Orthorhombic BaAg2 from first principles

This crystal was modelled from BaHg2 (Imma) by replacing Hg by Zn, then replacing Zn by Ag.

Our DFT code relaxed the cell in r2SCAN, with our DFT code's soft PAW datasets, plane waves to 500 eV, Gaussian smearing of 0.1 eV. A copy was also relaxed with the hybrid HSE06 (our DFT code) and PBEsol (our DFT code).

Computing times, on virtual CPUs of a shared AMD EPYC server
Method | k-points | One run
r2SCAN (our DFT code) | 9×9×9 | 2.9 min on 1 CPU
PBEsol (our DFT code) | 9×9×9 | 1.7 min on 1 CPU
HLE17 (VASP) | 9×9×9 | not given
r2SCAN+rVV10 (our DFT code) | 9×9×9 | 86 s on 1 CPU
HISS (our DFT code) | 7×7×7 | 72 s on 8 CPUs
HSE06 (our DFT code) | 7×7×7 | 68 s on 8 CPUs
One run is the wall time to compute the 6-atom cell from scratch, at fixed geometry with those k-points, plus any analysis of its bands, orbitals and charges, which differs between methods.

To within 0.02 Å, the relaxed crystal has the higher symmetry P6/mmm. In a test of crystals so near a higher symmetry, about one in twenty had stopped over 1 meV per atom short of its minimum. HSE06 tends to make a metal's bands too wide and its moments too large, so a GGA is often nearer to measurement. The density of states is a broadened average over interpolated bands, and can be 20% or more from the value at the Fermi level itself.

The crystal is orthorhombic (Cmmm). Its 6-atom cell in extended XYZ format, in Å:
6
Lattice="-2.4326 4.3617 4.2039 2.4326 -4.3617 4.2039 2.4326 4.3617 -4.2039" pbc="T T T"
Ba 0 6.543 0
Ba 0 2.181 0
Ag 2.433 0 1.403
Ag 0 4.362 2.801
Ag 0 0 5.607
Ag 0 0 2.801

At 0 K, PBEsol finds no imaginary vibration at the zone centre.

Property | Method and value
Formation energy (eV/atom) | r2SCAN gives −0.292, HSE06 gives −0.279, PBEsol gives −0.242
Volume per atom (Å³) | r2SCAN gives 29.74, HSE06 gives 30.82, PBEsol gives 28.22
Bulk modulus (GPa) | r2SCAN gives 37, HSE06 gives 31, PBEsol gives 39
Density of states within 0.4 eV of E_F (states/eV per atom) | r2SCAN gives 0.42, HSE06 gives 0.39, PBEsol gives 0.44
Shear modulus (GPa) | r2SCAN gives 17, HSE06 gives 14, PBEsol gives 17
Debye temperature from elasticity (K) | r2SCAN gives 170, HSE06 gives 159, PBEsol gives 171

It has no band gap in r2SCAN. It has none in HISS or HSE06 either.